Hf2TiN2 (R3m)

Hf2TiN2 was derived from Hf2ZrN2 (R3m; itself made from Hf3N2 by substitution) by replacing Zr by Ti.

PBE: plane-wave DFT (Quantum ESPRESSO), gave the structure
SevenNet-0: machine-learned potential, relaxed for itself

Computing times, on virtual CPUs of a shared server
Method | k-points | One run
PBE (Quantum ESPRESSO) | 13×13×13 | 94 s on 8 CPUs
r2SCAN (VASP) | 13×13×13 | not given
SevenNet-0 | n/a | under 1 s on 1 CPU
One run is the wall time to compute the 5-atom cell from scratch, at fixed geometry with those k-points, plus any analysis of its bands, orbitals and charges, which differs between methods.

The density of states is a broadened average over interpolated bands, and can be 20% or more from the value at the Fermi level itself. A review of the runs doubts the density of states, as the average over energy may be far from the value at the Fermi level itself, and can even change the other way.

data_Hf2TiN2
_symmetry_space_group_name_H-M 'R3m'
_symmetry_Int_Tables_number 160
_cell_length_a 3.165
_cell_length_b 3.165
_cell_length_c 22.738
_cell_angle_alpha 90
_cell_angle_beta 90
_cell_angle_gamma 120
loop_
_atom_site_label
_atom_site_fract_x
_atom_site_fract_y
_atom_site_fract_z
N1 0 0 0.3925
N2 0 0 0.6105
Ti1 0 0 0.7773
Hf1 0 0 0.2179
Hf2 0 0 0.0019

Property | PBE | SevenNet-0
Formation energy (eV/atom) | −1.448 | −1.505
Volume per atom (Å³) | 13.15 | 13.26
Bulk modulus (GPa) | n/a | 171
Density of states at E_F (states/eV per atom) | 0.36 | n/a

It has no band gap in PBE, and the states at the Fermi level are mainly Hf d and Ti d.

At 0 K, SevenNet-0 finds no imaginary vibration in a supercell of 80 atoms.